Relaxed structures: AgAl

One point defect at a time was put into AgAl: Al-on-Ag antisite (site 3 of 4); Ag vacancy (site 4 of 4). The perfect cell has 32 atoms. Its lattice was held, and the atoms relaxed.

A neutral Al-on-Ag antisite (site 3 of 4) in AgAl (Pm), 32-atom cell, relaxed in r2SCAN (VASP):
32
Lattice="5.5967 5.8697 -0.0769 5.5967 -5.8697 -0.0769 -5.4872 0 -7.9248" pbc="T T T"
Al 2.875 0.012 -8.003
Al 2.875 2.923 -8.003
Al 1.456 -4.402 -6.071
Ag 1.496 -1.49 -5.972
Ag 4.276 -1.471 -6.003
Ag -1.404 1.467 -5.959
Ag 1.487 1.467 -5.958
Ag 4.324 1.467 -5.997
Ag 1.496 4.425 -5.972
Ag -1.32 -1.464 -5.926
Al 5.628 -2.938 -4.074
Al 5.655 0.002 -4.052
Al 5.655 2.933 -4.052
Al 2.871 -2.945 -4.048
Al -2.725 0.01 -3.971
Al 0.031 0.003 -3.997
Al 2.9 -0.002 -4.039
Al 2.9 2.937 -4.039
Ag 7.076 -1.474 -2.171
Ag 7.079 1.467 -2.164
Ag 1.479 -1.461 -2.094
Ag 1.473 1.467 -2.118
Al 4.231 -4.402 -2.032
Al 4.234 -1.486 -2.024
Al 4.232 1.467 -2.025
Al 4.234 4.421 -2.024
Ag 5.565 -5.853 -0.125
Ag 5.565 -2.952 -0.125
Al 8.362 -2.912 -0.118
Ag 5.549 -0.006 -0.145
Ag 5.549 2.941 -0.145
Al 2.765 -0.023 -0.041

A neutral Al-on-Ag antisite (site 3 of 4) in AgAl (Pm), 32-atom cell, relaxed in PBEsol (VASP):
32
Lattice="5.5746 5.8728 -0.0896 5.5746 -5.8728 -0.0896 -5.4464 0 -7.8315" pbc="T T T"
Al 2.877 -2.904 -7.961
Al -2.697 -0.033 -7.872
Al 2.867 0.015 -7.907
Al 2.867 2.922 -7.907
Al 1.451 -4.405 -6.029
Ag 4.275 -1.474 -5.965
Ag 4.314 1.468 -5.956
Ag -1.3 -1.462 -5.875
Ag 1.502 -1.484 -5.917
Ag -1.384 1.468 -5.912
Ag 1.487 1.468 -5.905
Ag 1.502 4.421 -5.917
Al 2.873 -2.945 -4.023
Al 0.048 0.008 -3.972
Al 2.896 -0.001 -4.02
Al 5.646 -0.002 -4.034
Al 0.048 2.929 -3.972
Al 2.896 2.937 -4.02
Al 5.646 2.938 -4.034
Al -2.701 0.009 -3.934
Ag 7.054 -1.475 -2.16
Ag 7.058 1.468 -2.153
Ag 1.48 -1.461 -2.07
Ag 1.474 1.468 -2.09
Al 4.229 -4.405 -2
Al 4.231 -1.492 -2
Al 4.231 1.468 -2.002
Al 4.231 4.428 -2
Ag 5.529 -0.006 -0.15
Ag 5.529 2.942 -0.15
Ag 5.543 -5.858 -0.129
Ag 5.543 -2.951 -0.129

A neutral Ag vacancy (site 4 of 4) in AgAl (Pm), 32-atom cell, relaxed in r2SCAN (VASP):
31
Lattice="5.5967 5.8697 -0.0769 5.5967 -5.8697 -0.0769 -5.4872 0 -7.9248" pbc="T T T"
Al 2.871 -2.929 -7.988
Al 2.849 0.01 -8
Al 2.849 2.925 -8
Al -2.726 -0.005 -7.911
Ag 1.603 -4.402 -6.009
Ag 1.492 -1.473 -5.974
Ag 4.277 -1.502 -6
Ag 4.285 1.467 -6.005
Ag 1.492 4.408 -5.974
Ag -1.32 -1.433 -5.923
Ag 1.42 1.467 -5.938
Al 2.908 -2.965 -4.085
Al -2.689 0.03 -4.008
Al 0.029 0.022 -4.045
Al 2.905 0.015 -4.03
Al 5.639 0.022 -4.045
Al 0.029 2.913 -4.045
Al 2.905 2.92 -4.03
Al 5.639 2.913 -4.045
Ag 7.085 -1.473 -2.216
Al 4.228 -4.402 -2.053
Ag 1.488 -1.462 -2.139
Ag 1.471 1.467 -2.106
Ag 7.072 1.467 -2.138
Al 4.233 -1.464 -2.031
Al 4.225 1.467 -1.976
Al 4.233 4.399 -2.031
Ag 5.535 -2.935 -0.161
Ag 11.131 0 -0.238
Ag 5.527 0.004 -0.12
Ag 5.527 2.931 -0.12

A neutral Ag vacancy (site 4 of 4) in AgAl (Pm), 32-atom cell, relaxed in PBEsol (VASP):
31
Lattice="5.5746 5.8728 -0.0896 5.5746 -5.8728 -0.0896 -5.4464 0 -7.8315" pbc="T T T"
Al 2.87 -2.945 -7.881
Al 2.841 0.008 -7.91
Al 2.841 2.929 -7.91
Al -2.704 0.008 -7.792
Ag 4.277 -1.48 -5.966
Ag 4.282 1.468 -5.97
Ag 1.58 -4.405 -5.948
Ag -1.298 -1.456 -5.876
Ag 1.497 -1.474 -5.92
Ag 1.434 1.468 -5.891
Ag 1.497 4.41 -5.92
Al 2.91 -2.972 -4.078
Al -2.664 0.035 -3.988
Al 0.042 0.026 -4.032
Al 2.902 0.013 -4.015
Al 5.636 0.021 -4.03
Al 0.042 2.911 -4.032
Al 2.902 2.923 -4.015
Al 5.636 2.915 -4.03
Ag 7.067 -1.475 -2.206
Ag 1.492 -1.462 -2.117
Ag 1.468 1.468 -2.089
Ag 7.045 1.468 -2.121
Al 4.222 -4.405 -2.022
Al 4.232 -1.463 -2.002
Al 4.232 4.399 -2.002
Al 4.218 1.468 -1.948
Ag 5.519 -2.937 -0.168
Ag -0.055 0 -0.079
Ag 5.502 0.005 -0.118
Ag 5.502 2.931 -0.118
